Relaxed structures: Ru2IrCuAl4

One point defect at a time was put into Ru2IrCuAl4: Ir-on-Ru antisite (site 1 of 2); Cu-on-Ru antisite (site 2 of 2); Ir vacancy. The perfect cell has 32 atoms. Its lattice was held, and the atoms relaxed.

Ru2IrCuAl4 (P4/mmm), relaxed in r2SCAN:
{"group": "P4/mmm", "cell": {"a": 4.243, "c": 5.883}, "sites": [["Al", "4i", 0, 0.5, 0.2397], ["Cu", "1d", 0.5, 0.5, 0.5], ["Ir", "1b", 0, 0, 0.5], ["Ru", "1a", 0, 0, 0], ["Ru", "1c", 0.5, 0.5, 0]]}

Ru2IrCuAl4 (P4/mmm), relaxed in PBEsol:
{"group": "P4/mmm", "cell": {"a": 4.237, "c": 5.871}, "sites": [["Al", "4i", 0, 0.5, 0.2404], ["Cu", "1d", 0.5, 0.5, 0.5], ["Ir", "1b", 0, 0, 0.5], ["Ru", "1a", 0, 0, 0], ["Ru", "1c", 0.5, 0.5, 0]]}

Ru2IrCuAl4 (P4/mmm), relaxed in r2SCAN+rVV10:
{"group": "P4/mmm", "cell": {"a": 4.235, "c": 5.872}, "sites": [["Al", "4i", 0, 0.5, 0.24], ["Cu", "1d", 0.5, 0.5, 0.5], ["Ir", "1b", 0, 0, 0.5], ["Ru", "1a", 0, 0, 0], ["Ru", "1c", 0.5, 0.5, 0]]}

A neutral Ir-on-Ru antisite (site 1 of 2) in Ru2IrCuAl4 (P4/mmm), 32-atom cell, relaxed in r2SCAN:
{"group": "I4/mmm", "cell": {"a": 8.487, "c": 11.765}, "sites": [["Al", "16n", 0, 0.2501, 0.1198], ["Al", "16n", 0, 0.252, 0.3786], ["Cu", "4d", 0, 0.5, 0.25], ["Cu", "4e", 0, 0, 0.2486], ["Ir", "2b", 0, 0, 0.5], ["Ir", "8f", 0.25, 0.25, 0.25], ["Ru", "2a", 0, 0, 0], ["Ru", "4c", 0, 0.5, 0], ["Ru", "8h", 0.2487, 0.2487, 0.5]]}

A neutral Ir-on-Ru antisite (site 1 of 2) in Ru2IrCuAl4 (P4/mmm), 32-atom cell, relaxed in PBEsol:
{"group": "I4/mmm", "cell": {"a": 8.473, "c": 11.741}, "sites": [["Al", "16n", 0, 0.25, 0.1201], ["Al", "16n", 0, 0.252, 0.3784], ["Cu", "4d", 0, 0.5, 0.25], ["Cu", "4e", 0, 0, 0.2487], ["Ir", "2b", 0, 0, 0.5], ["Ir", "8f", 0.25, 0.25, 0.25], ["Ru", "2a", 0, 0, 0], ["Ru", "4c", 0, 0.5, 0], ["Ru", "8h", 0.2487, 0.2487, 0.5]]}

A neutral Ir-on-Ru antisite (site 1 of 2) in Ru2IrCuAl4 (P4/mmm), 32-atom cell, relaxed in r2SCAN+rVV10:
{"group": "I4/mmm", "cell": {"a": 8.47, "c": 11.743}, "sites": [["Al", "16n", 0, 0.25, 0.12], ["Al", "16n", 0, 0.252, 0.3785], ["Cu", "4d", 0, 0.5, 0.25], ["Cu", "4e", 0, 0, 0.2487], ["Ir", "2b", 0, 0, 0.5], ["Ir", "8f", 0.25, 0.25, 0.25], ["Ru", "2a", 0, 0, 0], ["Ru", "4c", 0, 0.5, 0], ["Ru", "8h", 0.2487, 0.2487, 0.5]]}

A neutral Cu-on-Ru antisite (site 2 of 2) in Ru2IrCuAl4 (P4/mmm), 32-atom cell, relaxed in r2SCAN:
{"group": "I4/mmm", "cell": {"a": 8.487, "c": 11.765}, "sites": [["Al", "16n", 0, 0.2507, 0.3796], ["Al", "16n", 0, 0.2552, 0.1234], ["Cu", "2a", 0, 0, 0], ["Cu", "8f", 0.25, 0.25, 0.25], ["Ir", "4d", 0, 0.5, 0.25], ["Ir", "4e", 0, 0, 0.2461], ["Ru", "2b", 0, 0, 0.5], ["Ru", "4c", 0, 0.5, 0], ["Ru", "8h", 0.2462, 0.2462, 0]]}

A neutral Cu-on-Ru antisite (site 2 of 2) in Ru2IrCuAl4 (P4/mmm), 32-atom cell, relaxed in PBEsol:
{"group": "I4/mmm", "cell": {"a": 8.473, "c": 11.741}, "sites": [["Al", "16n", 0, 0.2506, 0.3795], ["Al", "16n", 0, 0.2545, 0.1233], ["Cu", "2a", 0, 0, 0], ["Cu", "8f", 0.25, 0.25, 0.25], ["Ir", "4d", 0, 0.5, 0.25], ["Ir", "4e", 0, 0, 0.2464], ["Ru", "2b", 0, 0, 0.5], ["Ru", "4c", 0, 0.5, 0], ["Ru", "8h", 0.2464, 0.2464, 0]]}

A neutral Cu-on-Ru antisite (site 2 of 2) in Ru2IrCuAl4 (P4/mmm), 32-atom cell, relaxed in r2SCAN+rVV10:
{"group": "I4/mmm", "cell": {"a": 8.47, "c": 11.743}, "sites": [["Al", "16n", 0, 0.2507, 0.3795], ["Al", "16n", 0, 0.255, 0.1235], ["Cu", "2a", 0, 0, 0], ["Cu", "8f", 0.25, 0.25, 0.25], ["Ir", "4d", 0, 0.5, 0.25], ["Ir", "4e", 0, 0, 0.2461], ["Ru", "2b", 0, 0, 0.5], ["Ru", "4c", 0, 0.5, 0], ["Ru", "8h", 0.2462, 0.2462, 0]]}

A neutral Ir vacancy in Ru2IrCuAl4 (P4/mmm), 32-atom cell, relaxed in r2SCAN:
{"group": "I4/mmm", "cell": {"a": 8.487, "c": 11.765}, "sites": [["Al", "16n", 0, 0.2491, 0.3686], ["Al", "16n", 0, 0.2513, 0.1295], ["Cu", "8h", 0.2439, 0.2439, 0.5], ["Ir", "2b", 0, 0, 0.5], ["Ir", "4c", 0, 0.5, 0], ["Ru", "4d", 0, 0.5, 0.25], ["Ru", "4e", 0, 0, 0.2441], ["Ru", "8f", 0.25, 0.25, 0.25]]}

A neutral Ir vacancy in Ru2IrCuAl4 (P4/mmm), 32-atom cell, relaxed in PBEsol:
{"group": "I4/mmm", "cell": {"a": 8.473, "c": 11.741}, "sites": [["Al", "16n", 0, 0.2494, 0.3688], ["Al", "16n", 0, 0.2504, 0.1286], ["Cu", "8h", 0.2436, 0.2436, 0.5], ["Ir", "2b", 0, 0, 0.5], ["Ir", "4c", 0, 0.5, 0], ["Ru", "4d", 0, 0.5, 0.25], ["Ru", "4e", 0, 0, 0.2447], ["Ru", "8f", 0.25, 0.25, 0.25]]}

A neutral Ir vacancy in Ru2IrCuAl4 (P4/mmm), 32-atom cell, relaxed in r2SCAN+rVV10:
{"group": "I4/mmm", "cell": {"a": 8.47, "c": 11.743}, "sites": [["Al", "16n", 0, 0.2492, 0.3687], ["Al", "16n", 0, 0.2509, 0.1291], ["Cu", "8h", 0.2438, 0.2438, 0.5], ["Ir", "2b", 0, 0, 0.5], ["Ir", "4c", 0, 0.5, 0], ["Ru", "4d", 0, 0.5, 0.25], ["Ru", "4e", 0, 0, 0.2443], ["Ru", "8f", 0.25, 0.25, 0.25]]}
